Relaxed structures: TiTaCN

In TiTaCN, one C atom in 7 was replaced by B or O. All runs used one cell of 28 atoms, in which the atoms and the lattice relaxed.

O substituting for C in TiTaCN (R3m), 1 in 7, relaxed in r2SCAN (VASP):
{"group": "R3", "cell": {"a": 8.172, "c": 15.18}, "sites": [["C", "9b", 0.0515, 0.8097, 0.2411], ["C", "9b", 0.1425, 0.4246, 0.573], ["N", "3a", 0, 0, 0.0711], ["N", "9b", 0.0491, 0.8128, 0.7355], ["N", "9b", 0.1461, 0.4306, 0.0713], ["O", "3a", 0, 0, 0.5674], ["Ta", "3a", 0, 0, 0.826], ["Ta", "9b", 0.0482, 0.7948, 0.4858], ["Ta", "9b", 0.1432, 0.4288, 0.8252], ["Ti", "3a", 0, 0, 0.3156], ["Ti", "9b", 0.048, 0.8107, 0.9831], ["Ti", "9b", 0.1288, 0.415, 0.3249]]}

O substituting for C in TiTaCN (R3m), 1 in 7, relaxed in PBEsol (VASP):
{"group": "R3", "cell": {"a": 8.117, "c": 15.063}, "sites": [["C", "9b", 0.0509, 0.8095, 0.241], ["C", "9b", 0.1427, 0.4253, 0.5735], ["N", "3a", 0, 0, 0.0706], ["N", "9b", 0.0494, 0.8127, 0.7352], ["N", "9b", 0.1456, 0.4296, 0.0704], ["O", "3a", 0, 0, 0.5688], ["Ta", "3a", 0, 0, 0.8247], ["Ta", "9b", 0.0484, 0.7976, 0.4853], ["Ta", "9b", 0.1427, 0.4286, 0.8247], ["Ti", "3a", 0, 0, 0.3171], ["Ti", "9b", 0.0474, 0.8097, 0.9841], ["Ti", "9b", 0.1297, 0.415, 0.3253]]}
